Monoclinic PtTeBr2 from first principles

This crystal was built from PtTeCl2 (P21/m) by replacing Cl by Br.

Method
The geometry is from r2SCAN+rVV10 (our DFT code, 500 eV cutoff) under symmetry constraints. Single-point runs followed with G0W0@PBE (VASP). Values from rVV10 (our DFT code) follow a separate relaxation.

Computing times, on virtual CPUs of a shared AMD EPYC server
Method | k-points | One run
r2SCAN+rVV10 (our DFT code) | 4×7×4 | 75 s on 1 CPU
rVV10 (our DFT code) | 4×7×4 | 51 s on 1 CPU
SCAN+rVV10 (VASP) | 4×7×4 | not given
r2SCAN+rVV10+SOC (our DFT code) | 4×7×4 | 78 s on 2 CPUs
HSE06 (our DFT code) | 2×4×2 | 58 s on 1 CPU
DSH (our DFT code) | 2×4×2 | 77 s on 1 CPU
G0W0@PBE (VASP) | 2×4×3 | not given
evGW@r2SCAN (VASP) | 2×3×2 | not given
One run is the wall time to compute the 8-atom cell from scratch, at fixed geometry with those k-points, plus any analysis of its bands, orbitals and charges, which differs between methods. One run of DSH (our DFT code) leaves out the run for its permittivity.

The G0W0@PBE k-mesh misses a band edge, which was reached by a step of 0.09 eV along the r2SCAN+rVV10 bands. Spin-orbit coupling is left out of the properties listed below, though the crystal holds Pt and Te. The formation energy's elemental references include the Br2 molecule.

Structure
The crystal is monoclinic (P21/m). Its primitive cell in fractional coordinates:
a, b, c = 7.659, 3.787, 8.489 Å; α, β, γ = 90°, 111.59°, 90°
Br 0.4246 0.75 0.7709
Br 0.5754 0.25 0.2291
Br 0.8753 0.75 0.6157
Br 0.1247 0.25 0.3843
Te 0.7822 0.75 0.9846
Te 0.2178 0.25 0.0154
Pt 0.1597 0.75 0.1946
Pt 0.8403 0.25 0.8054

Stability
At 0 K, r2SCAN+rVV10 finds no imaginary vibration at the zone centre, though rVV10 finds almost no stiffness against one strain.

Properties
Property | r2SCAN+rVV10 | G0W0@PBE | rVV10
Band gap (eV) | 1.18 | 1.79 | 0.65
Formation energy (eV/atom) | −0.559 | n/a | −0.531
Volume per atom (Å³) | 28.61 | n/a | 29.31
Harmonic-mean electron mass (m_e) | 0.427 | n/a | 0.414

In r2SCAN+rVV10 the gap is indirect; the valence edge is mainly Br p and Te p; the conduction edge is mainly Te p and Pt d. evGW@r2SCAN tends to overestimate gaps. The self-consistent evGW@r2SCAN in the program VASP gives a band gap of 2.24 eV.